Computed properties of As9Se2S4 (P-1)

As9Se2S4 was modelled from As3Se2 (R-3m) by replacing 66.7% of the Se by S in an ordered pattern.

Structure relaxed by rev-vdW-DF2 in the program VASP. Also run on that structure: the hybrid HSE06+D3(BJ) (VASP). Relaxed separately: r2SCAN+D3(BJ) (VASP).

Computing times, on virtual CPUs of a shared Intel Xeon server
Method | k-points | One run
rev-vdW-DF2 (VASP) | 6×6×3 | 2.1 min on 4 CPUs
MS-B86bl (VASP) | 6×6×3 | 4.3 min on 4 CPUs
r2SCAN+D3(BJ) (VASP) | 6×6×3 | 2.4 min on 8 CPUs
HSE06+D3(BJ) (VASP) | 6×6×4 | 38 min on 16 CPUs
One run is the wall time to compute the 15-atom cell from scratch, at fixed geometry with those k-points, plus any analysis of its bands, orbitals and charges, which differs between methods. HSE06+D3(BJ) (VASP) takes its exact exchange from every second k-point along each axis.

The formation energy's elemental references include the S8 molecule. HSE06+D3(BJ) tends to make a metal's bands too wide and its moments too large, so a GGA is often nearer to measurement. The density of states is a broadened average over interpolated bands, and can be 20% or more from the value at the Fermi level itself. The k-mesh alone changes the proportions of a cell here by 7.7%, so axial ratios and single lattice constants are uncertain by about that much. The k-mesh alone can make changes of about 3% in the density of states, so its trend here is hardly resolved.

Property | rev-vdW-DF2 | HSE06+D3(BJ) | r2SCAN+D3(BJ)
Formation energy (eV/atom) | −0.068 | n/a | −0.028
Volume per atom (Å³) | 21.04 | n/a | 21.14
Density of states within 0.4 eV of E_F (states/eV per atom) | 0.41 | 0.32 | 0.41

It has no band gap in rev-vdW-DF2, and the states at the Fermi level are mainly As p, S p and Se p. It has none in HSE06+D3(BJ) either.

data_As9Se2S4
_symmetry_space_group_name_H-M 'P-1'
_symmetry_Int_Tables_number 2
_cell_length_a 6.396
_cell_length_b 6.414
_cell_length_c 9.267
_cell_angle_alpha 73.13
_cell_angle_beta 80.65
_cell_angle_gamma 60.17
loop_
_atom_site_label
_atom_site_fract_x
_atom_site_fract_y
_atom_site_fract_z
As1 0.1785 0.1723 0.9937
As2 0.5 0.5 0
As3 0.8361 0.0369 0.4223
As4 0.1709 0.3646 0.4241
As5 0.4965 0.3039 0.578
S1 0.8256 0.4399 0.168
S2 0.4995 0.1003 0.1627
Se1 0.1589 0.7631 0.1827